Hf2Au4Cd3 (P-3m1)

Hf2Au4Cd3 was modelled from Zr2Au4Zn3 (C2/m) by replacing Zn by Cd, then replacing Zr by Hf.

Structure relaxed by r2SCAN in our DFT code. Relaxed separately: PBEsol (our DFT code), the machine-learned potential PET-MAD-S 1.6 and the hybrid HSEsol (our DFT code).

Computing times, on virtual CPUs of a shared AMD EPYC server
Method | k-points | One run
r2SCAN (our DFT code) | 8×8×4 | 64 s on 1 CPU
PBEsol (our DFT code) | 8×8×4 | 45 s on 1 CPU
LAK (VASP) | 8×8×4 | not given
HSE06 (our DFT code) | 8×8×4 | 1.7 min on 12 CPUs
HSEsol (our DFT code) | 8×8×4 | 92 s on 8 CPUs
PET-MAD-S 1.6 | n/a | under 1 s on 1 CPU
One run is the wall time to compute the 9-atom cell from scratch, at fixed geometry with those k-points, plus any analysis of its bands, orbitals and charges, which differs between methods.

r2SCAN: This metal's shear constants change too much with the k-mesh or smearing to give. HSEsol tends to make a metal's bands too wide and its moments too large, so a GGA is often nearer to measurement. HSEsol is HSE06's screened hybrid on PBEsol in place of PBE. The density of states is a broadened average over interpolated bands, and can be 20% or more from the value at the Fermi level itself.

Trigonal, P-3m1 (No. 164), with a = 4.707 Å, c = 8.961 Å
Cd 1a (0, 0, 0), 2d (2/3, 1/3, 0.432)
Hf 2d (1/3, 2/3, 0.214)
Au 2c (0, 0, 0.332), 2d (2/3, 1/3, 0.105)

At 0 K, PBEsol finds no imaginary vibration at the zone centre, though PET-MAD-S 1.6 finds a vibration that is very soft or unstable.

Property | Method and value
Formation energy (eV/atom) | r2SCAN gives −0.332, PBEsol gives −0.333, PET-MAD-S 1.6 gives −0.334
Volume per atom (Å³) | r2SCAN gives 19.10, PBEsol gives 18.64, PET-MAD-S 1.6 gives 19.09, HSEsol gives 18.61
Bulk modulus (GPa) | r2SCAN gives 124, PBEsol gives 132, PET-MAD-S 1.6 gives 110
Density of states at E_F (states/eV per atom) | r2SCAN gives 0.40, PBEsol gives 0.41, HSEsol gives 0.32
Highest phonon at Γ (cm⁻¹) | PBEsol gives 143, PET-MAD-S 1.6 gives 141

It has no band gap in r2SCAN. It has none in HSE06 or HSEsol either.